Monoclinic HfZrTiN3 from first principles

This crystal was modelled from HfZrTiN3 (Imm2; itself made from ZrN by substitution) by rearranging the Ti and Hf atoms into a pattern of space group C2/c.

Method
The DFT code relaxed the cell in PBEsol, with the DFT code's soft PAW datasets, plane waves to 420 eV, Gaussian smearing of 0.1 eV. A copy was also relaxed with the machine-learned potential MACE-MPA-0 and r2SCAN.

Computing times, on virtual CPUs of a shared Intel Xeon (Granite Rapids) server
Method | k-points | One run
PBEsol | 7×7×6 | 2 min on 1 CPU
r2SCAN | 7×7×6 | 2.1 min on 2 CPUs
MACE-MPA-0 | n/a | under 1 s on 1 CPU
One run is the wall time to compute the 12-atom cell from scratch, at fixed geometry with those k-points, plus any analysis of its bands, orbitals and charges, which differs between methods.

The density of states is a broadened average over interpolated bands, and can be 20% or more from the value at the Fermi level itself. The k-mesh alone can make changes of about 3% in the density of states, so its trend here is hardly resolved.

Properties
Property | Method and value
Formation energy (eV/atom) | PBEsol gives −1.876, MACE-MPA-0 gives −1.752, r2SCAN gives −1.894
Volume per atom (Å³) | PBEsol gives 10.92, MACE-MPA-0 gives 11.27, r2SCAN gives 11.14
Bulk modulus (GPa) | MACE-MPA-0 gives 260
Density of states within 0.4 eV of E_F (states/eV per atom) | PBEsol gives 0.38, r2SCAN gives 0.38

It has no band gap in PBEsol.

Stability
At 0 K, MACE-MPA-0 finds no imaginary vibration in a supercell of 48 atoms.

Structure
data_HfZrTiN3
_symmetry_space_group_name_H-M 'C2/c'
_symmetry_Int_Tables_number 15
_cell_length_a 5.431
_cell_length_b 9.421
_cell_length_c 5.435
_cell_angle_alpha 90
_cell_angle_beta 109.57
_cell_angle_gamma 90
loop_
_atom_site_label
_atom_site_fract_x
_atom_site_fract_y
_atom_site_fract_z
N1 0.2446 0.0778 0.4983
N2 0.25 0.25 0
Ti1 0 0.0801 0.75
Hf1 0 0.5838 0.25
Zr1 0 0.2489 0.25